Relaxed structures: InGaO3

One point defect at a time was put into InGaO3: In vacancy; H interstitial. The perfect cell has 40 atoms. Its lattice was held, and the atoms relaxed.

A neutral In vacancy in InGaO3 (R32), 40-atom cell, spin-polarized, relaxed in PBE (VASP):
{"group": "R3", "cell": {"a": 10.689, "c": 14.124}, "sites": [["Ga", "3a", 0, 0, 0.1062], ["Ga", "3a", 0, 0, 0.8953], ["Ga", "9b", 0.0031, 0.5009, 0.8913], ["Ga", "9b", 0.0039, 0.4955, 0.1075], ["In", "3a", 0, 0, 0.5785], ["In", "9b", 0.0036, 0.5052, 0.3932], ["In", "9b", 0.165, 0.3334, 0.9437], ["O", "9b", 0.0023, 0.6728, 0.832], ["O", "9b", 0.0064, 0.1719, 0.8348], ["O", "9b", 0.0243, 0.3341, 0.3377], ["O", "9b", 0.0369, 0.8174, 0.332], ["O", "9b", 0.1396, 0.1393, 0.0021], ["O", "9b", 0.1625, 0.4919, 0.1686], ["O", "9b", 0.1708, 0.0084, 0.1702], ["O", "9b", 0.1719, 0.6942, 0.3296]]}

A neutral H interstitial in InGaO3 (R32), 40-atom cell, relaxed in PBE (VASP):
41
Lattice="5.3447 -3.0857 4.7079 0 6.1715 4.7079 -5.3447 -3.0857 4.7079" pbc="T T T"
Ga -0.052 0.054 1.609
O 0.941 -1.5 2.424
O 0.81 1.653 2.425
In -2.682 -1.457 3.915
In -0.04 3.127 3.946
In 2.612 -1.438 3.974
O 1.484 -3.061 4.703
O 4.537 -1.753 4.748
O 1.822 0.327 4.747
O -3.884 -2.948 4.821
O -0.778 -1.8 4.765
O -1.238 1.595 4.76
O 1.897 2.882 4.8
O -0.746 4.935 4.799
In -0.11 0.017 5.576
Ga 2.52 1.456 6.212
Ga -0.041 -3.073 6.27
Ga -2.722 1.606 6.255
O 0.924 -4.588 7.131
O -1.862 -3.106 7.138
O 3.498 -3.079 7.124
O 0.827 -1.466 7.091
O -1.777 0.045 7.114
O 3.553 0.029 7.1
O 0.791 1.531 7.109
O -1.838 3.176 7.131
O -4.498 1.556 7.162
Ga -2.716 -1.47 7.966
Ga 2.624 -1.493 7.996
Ga -0.033 3.125 7.991
In -0.02 0.037 8.585
O 1.886 -2.774 9.482
O -1.218 -1.483 9.489
O 1.885 -0.204 9.47
O -0.782 1.794 9.525
In -0.034 -3.043 10.309
In -2.76 1.644 10.264
In 2.645 1.583 10.297
H -1.149 -0.165 10.881
O -1.682 -0.04 11.71
Ga 0.08 0.052 12.827
